Crystal record: RbBiZr2O6 (P4/mmm)

This crystal was derived from KLaZr2O6 (P4/mmm; itself made from SrRuO3 by substitution) by replacing La by Bi, then replacing K by Rb.

The geometry is from PBE (Quantum ESPRESSO, 80 Ry cutoff) under symmetry constraints. Single-point runs followed with mBJ (VASP) and optB88-vdW (VASP). Values from the machine-learned potential MACE-MPA-0+D3(BJ) follow a separate relaxation.

Computing times, on virtual CPUs of a shared server
Method | k-points | One run
PBE (Quantum ESPRESSO) | 6×6×3 | 2.9 min on 2 CPUs
optB88-vdW (VASP) | 6×6×3 | not given
mBJ (VASP) | 6×6×3 | not given
MACE-MPA-0+D3(BJ) | n/a | under 1 s on 1 CPU
One run is the wall time to compute the 10-atom cell from scratch, at fixed geometry with those k-points, plus any analysis of its bands, orbitals and charges, which differs between methods.

A machine-learned potential finds that this structure, once disturbed, distorts and gains at least 93 meV per atom. Spin-orbit coupling is left out of the properties listed below, though the crystal holds Bi.

Property | Method and value
Band gap (eV) | PBE gives 1.99, mBJ gives 3.14, optB88-vdW gives 1.96
Formation energy (eV/atom) | PBE gives −2.458, MACE-MPA-0+D3(BJ) gives −2.678
Volume per atom (Å³) | PBE gives 14.55, MACE-MPA-0+D3(BJ) gives 14.52
Harmonic-mean electron mass (m_e) | optB88-vdW gives 0.432

In PBE the gap is indirect; the valence edge is mainly O p; the conduction edge is mainly Bi p.

At 0 K, MACE-MPA-0+D3(BJ) finds it unstable, with imaginary vibration at the zone centre (down to 170i cm⁻¹).

data_RbBiZr2O6
_symmetry_space_group_name_H-M 'P4/mmm'
_symmetry_Int_Tables_number 123
_cell_length_a 4.178
_cell_length_b 4.178
_cell_length_c 8.332
_cell_angle_alpha 90
_cell_angle_beta 90
_cell_angle_gamma 90
loop_
_atom_site_label
_atom_site_fract_x
_atom_site_fract_y
_atom_site_fract_z
O1 0 0 0
O2 0 0.5 0.2157
O3 0 0 0.5
Rb1 0.5 0.5 0.5
Zr1 0 0 0.2487
Bi1 0.5 0.5 0